Computed properties of AlGaS2Se (Cc)

This crystal was modelled from Ga2S2Se (I41md) by replacing 50% of the Ga by Al in an ordered pattern.

How was it computed?
We optimised the atoms and lattice with plane-wave r2SCAN in VASP, keeping the symmetry. We then ran the hybrid HSE06 (VASP) on the result. For comparison we relaxed it with PBEsol (GPAW).

Computing times, on virtual CPUs of a shared Intel Xeon server
Method | k-points | One run
r2SCAN (VASP) | 5×5×5 | not given
r2SCAN (GPAW) | 5×5×5 | 3.1 min on 4 CPUs
PBEsol (GPAW) | 5×5×5 | 1.9 min on 2 CPUs
r2SCAN+D3(BJ) (GPAW) | 5×5×5 | 4 min on 4 CPUs
r2SCAN-L (VASP) | 5×5×5 | not given
DSH (VASP) | 3×3×3 | not given
HSE06 (VASP) | 3×3×3 | not given
One run is the wall time to compute the 10-atom cell from scratch, at fixed geometry with those k-points, plus any analysis of its bands, orbitals and charges, which differs between methods. One run of DSH (VASP) leaves out the run for its permittivity.

The formation energy's elemental references include the S8 molecule.

Where are the atoms?
data_AlGaS2Se
_symmetry_space_group_name_H-M 'Cc'
_symmetry_Int_Tables_number 9
_cell_length_a 9.724
_cell_length_b 9.718
_cell_length_c 7.122
_cell_angle_alpha 90
_cell_angle_beta 132.84
_cell_angle_gamma 90
loop_
_atom_site_label
_atom_site_fract_x
_atom_site_fract_y
_atom_site_fract_z
S1 0.2201 0.2515 0.4384
S2 0.4621 0.4979 0.4311
Ga1 0.4897 0.7407 0.0001
Al1 0.2624 0.4859 0.4991
Se1 0.4904 0.1216 0.2308

Al has 3 S at 2.27 to 2.30 and 1 Se at 2.35 Å; Ga has 3 S at 2.29 to 2.35 and 1 Se at 2.34 Å.

What is known of its stability?
At 0 K, PBEsol finds no imaginary vibration at the zone centre.

What does the calculation predict?
Property | r2SCAN | HSE06 | PBEsol
Band gap (eV) | 2.97 | 3.63 | 2.39
Formation energy (eV/atom) | −0.979 | n/a | −0.810
Volume per atom (Å³) | 24.68 | n/a | 24.31
Bulk modulus (GPa) | 33 | n/a | 29
Shear modulus (GPa) | 23 | n/a | 19
Debye temperature from elasticity (K) | 299 | n/a | 275

In r2SCAN the gap is indirect; the valence edge is mainly Se p; the conduction edge is mainly Ga s and S p.